Relaxed structures: Sn

Biaxial strain was applied to pure Sn in the (11-20) plane. Positive strain is tensile. The atoms and the rest of the lattice relaxed, so that the only stress is the imposed one.

Sn (P63/mmc), -0.8% biaxial strain in the (11-20) plane, relaxed in PBEsol (VASP):
{"group": "Cmcm", "cell": {"a": 4.647, "b": 7.938, "c": 14.981}, "sites": [["Sn", "8f", 0, 0.0001, 0.5937], ["Sn", "8f", 0, 0.3352, 0.6555]]}

Sn (P63/mmc), +0.8% biaxial strain in the (11-20) plane, relaxed in PBEsol (VASP):
{"group": "Cmcm", "cell": {"a": 4.594, "b": 8.066, "c": 15.223}, "sites": [["Sn", "8f", 0, 0.0002, 0.0932], ["Sn", "8f", 0, 0.3318, 0.1561]]}

Sn (P63/mmc), +1.6% biaxial strain in the (11-20) plane, relaxed in PBEsol (VASP):
{"group": "Cmcm", "cell": {"a": 4.568, "b": 8.13, "c": 15.344}, "sites": [["Sn", "8f", 0, 0.0002, 0.0928], ["Sn", "8f", 0, 0.3302, 0.1563]]}

Sn (P63/mmc), +1.6% biaxial strain in the (11-20) plane, other dimensions held, relaxed in PBEsol (VASP):
{"group": "Cmcm", "cell": {"a": 4.62, "b": 8.13, "c": 15.344}, "sites": [["Sn", "8f", 0, 0.0001, 0.0931], ["Sn", "8f", 0, 0.3315, 0.1561]]}
